Crystal record: Cd3Sn2Te5 (C2/m)

Cd3Sn2Te5 was built from Pb3Sn2Te5 (C2/m; itself made from PbTe by substitution) by replacing Pb by Cd.

Method
We optimised the atoms and lattice with plane-wave r2SCAN in our DFT code, keeping the symmetry. For comparison we relaxed it with PBEsol (our DFT code) and the machine-learned potential PET-OMAD-S.

Computing times, on virtual CPUs of a shared AMD EPYC server
Method | k-points | One run
r2SCAN (our DFT code) | 6×6×5 | 82 s on 2 CPUs
PBEsol (our DFT code) | 6×6×5 | 72 s on 1 CPU
r2SCAN+SOC (our DFT code) | 6×6×5 | 77 s on 6 CPUs
TASK (VASP) | 6×6×5 | not given
HSE06 (VASP) | 3×3×3 | not given
PET-OMAD-S | n/a | under 1 s on 1 CPU
One run is the wall time to compute the 10-atom cell from scratch, at fixed geometry with those k-points, plus any analysis of its bands, orbitals and charges, which differs between methods.

The density of states is a broadened average over interpolated bands, and can be 20% or more from the value at the Fermi level itself.

Properties
Property | r2SCAN | PBEsol | PET-OMAD-S
Formation energy (eV/atom) | −0.353 | −0.284 | −0.289
Volume per atom (Å³) | 29.61 | 28.40 | 28.32
Bulk modulus (GPa) | n/a | n/a | 50
Density of states at E_F (states/eV per atom) | 0.18 | 0.22 | n/a
Highest phonon at Γ (cm⁻¹) | 118 | 122 | 123

It has no band gap in r2SCAN.

Stability
At 0 K, r2SCAN finds no imaginary vibration at the zone centre.

Structure
The crystal is monoclinic (C2/m). Its primitive cell in JSON:
{"lattice_angstrom": [[6.8937, -3.1105, 0.0058], [6.8937, 3.1105, 0.0058], [-6.8879, 0.0, 6.8976]], "species": ["Sn", "Sn", "Te", "Te", "Te", "Te", "Te", "Cd", "Cd", "Cd"], "fractional": [[0.3025, 0.3025, 0.703], [0.6975, 0.6975, 0.297], [0.8029, 0.8029, 0.7078], [0.1971, 0.1971, 0.2922], [0.6046, 0.6046, 0.8964], [0.0, 0.0, 0.5], [0.3954, 0.3954, 0.1036], [0.5, 0.5, 0.5], [0.9034, 0.9034, 0.1067], [0.0966, 0.0966, 0.8933]]}